Ca2Bi2O5 (P21/c)

This crystal was modelled from Ba2Bi2O5 (P21/c) by replacing Ba by Ca.

PBE: plane-wave DFT (VASP), gave the structure
HSE06@PBE: hybrid DFT (GPAW), at the PBE geometry
MACE-MPA-0: machine-learned potential, relaxed for itself

Computing times, on virtual CPUs of a shared server
Method | k-points | One run
PBE (VASP) | 3×3×4 | not given
SCAN (VASP) | 3×3×4 | not given
HSE06@PBE (GPAW) | 2×2×2 | 4.8 min on 6 CPUs
MACE-MPA-0 | n/a | under 1 s on 1 CPU
One run is the wall time to compute the 18-atom cell from scratch, at fixed geometry with those k-points, plus any analysis of its bands, orbitals and charges, which differs between methods.

Spin-orbit coupling is left out of the properties listed below, though the crystal holds Bi.

Property | Method and value
Band gap (eV) | PBE gives 2.07, HSE06@PBE gives 2.96
Formation energy (eV/atom) | PBE gives −1.978, MACE-MPA-0 gives −2.122
Volume per atom (Å³) | PBE gives 16.70, MACE-MPA-0 gives 17.07
Bulk modulus (GPa) | MACE-MPA-0 gives 45
Harmonic-mean electron mass (m_e) | PBE gives 0.880

In PBE the gap is direct; the valence edge is mainly O p; the conduction edge is mainly O p and Bi p. Local-orbital PBEsol in the program SIESTA disagrees on the volume per atom, giving 15.47 Å³.

At 0 K, MACE-MPA-0 finds it unstable, with imaginary vibration at the zone centre (down to 104i cm⁻¹).

The crystal is monoclinic (P21/c). Its primitive cell in extended XYZ format, in Å:
18
Lattice="7.2817 0 -0.1348 0 6.6375 0 -1.1543 0 6.2405" pbc="T T T"
O 0.775 1.172 3.535
O 4.776 4.491 5.691
O 5.353 5.465 2.571
O 1.352 2.147 0.415
O 5.763 2.609 1.901
O 0.941 5.927 1.085
O 0.364 4.029 4.205
O 5.186 0.71 5.021
O 3.641 0 -0.067
O 3.064 3.319 3.053
Ca 6.205 0.506 1.135
Ca 0.5 3.825 1.85
Ca -0.077 6.131 4.97
Ca 5.628 2.812 4.255
Bi 2.369 0.739 1.648
Bi 4.336 4.058 1.338
Bi 3.758 5.898 4.458
Bi 1.792 2.58 4.768